Relaxed structures: CsInCl4

Biaxial strain was applied to CsInCl4 in the (001) plane. Positive strain is tensile. Indices refer to the conventional cell of the ordered crystal (P42/nmc). The atoms and the rest of the lattice relaxed, so that the only stress is the imposed one.

CsInCl4 (P42/nmc), unstable to distortion according to a learned potential, relaxed in PBEsol (VASP):
{"group": "P4_2/nmc", "origin": 2, "cell": {"a": 7.185, "c": 8.75}, "sites": [["Cl", "8g", 0.0166, 0.25, 0.0913], ["Cs", "2a", 0.25, 0.75, 0.25], ["In", "2b", 0.25, 0.75, 0.75]]}

CsInCl4 (P42/nmc), -0.75% biaxial strain in the (001) plane, relaxed in PBEsol (VASP):
{"group": "P4_2/nmc", "origin": 2, "cell": {"a": 7.133, "c": 8.775}, "sites": [["Cl", "8g", 0.0178, 0.25, 0.0912], ["Cs", "2a", 0.25, 0.75, 0.25], ["In", "2b", 0.25, 0.75, 0.75]]}

CsInCl4 (P42/nmc), -1.5% biaxial strain in the (001) plane, relaxed in PBEsol (VASP):
{"group": "P4_2/nmc", "origin": 2, "cell": {"a": 7.079, "c": 8.802}, "sites": [["Cl", "8g", 0.0189, 0.25, 0.091], ["Cs", "2a", 0.25, 0.75, 0.25], ["In", "2b", 0.25, 0.75, 0.75]]}

CsInCl4 (P42/nmc), -2.25% biaxial strain in the (001) plane, relaxed in PBEsol (VASP):
{"group": "P4_2/nmc", "origin": 2, "cell": {"a": 7.025, "c": 8.833}, "sites": [["Cl", "8g", 0.0199, 0.25, 0.0907], ["Cs", "2a", 0.25, 0.75, 0.25], ["In", "2b", 0.25, 0.75, 0.75]]}

CsInCl4 (P42/nmc), -2.25% biaxial strain in the (001) plane, other dimensions held, relaxed in PBEsol (VASP):
{"group": "P4_2/nmc", "origin": 2, "cell": {"a": 7.025, "c": 8.75}, "sites": [["Cl", "8g", 0.0206, 0.25, 0.0901], ["Cs", "2a", 0.25, 0.75, 0.25], ["In", "2b", 0.25, 0.75, 0.75]]}
